Relaxed structures: Sn7GeO8

In Sn7GeO8, every Ge atom was replaced by Zn, Cd or Pb. Each began in the structure of Sn7GeO8, and the atoms and the lattice relaxed within its symmetry.

Sn7PbO8 (Cm), unstable to distortion according to a learned potential, relaxed in rev-vdW-DF2 (VASP):
{"group": "Cm", "cell": {"a": 5.124, "b": 4.665, "c": 24.234, "beta": 90.75}, "sites": [["O", "2a", 0.0087, 0.5, 0.5251], ["O", "2a", 0.0277, 0, 0.0893], ["O", "2a", 0.0329, 0.5, 0.2758], ["O", "2a", 0.0603, 0, 0.5882], ["O", "2a", 0.4094, 0.5, 0.8414], ["O", "2a", 0.4219, 0, 0.7773], ["O", "2a", 0.4758, 0, 0.0263], ["O", "2a", 0.4889, 0.5, 0.3389], ["Pb", "2a", 0.4801, 0.5, 0.7493], ["Sn", "2a", 0.0007, 0.5, 0.8652], ["Sn", "2a", 0.0582, 0, 0.0001], ["Sn", "2a", 0.0757, 0.5, 0.3639], ["Sn", "2a", 0.0911, 0, 0.499], ["Sn", "2a", 0.4439, 0, 0.1144], ["Sn", "2a", 0.447, 0.5, 0.2496], ["Sn", "2a", 0.4775, 0, 0.6131]]}
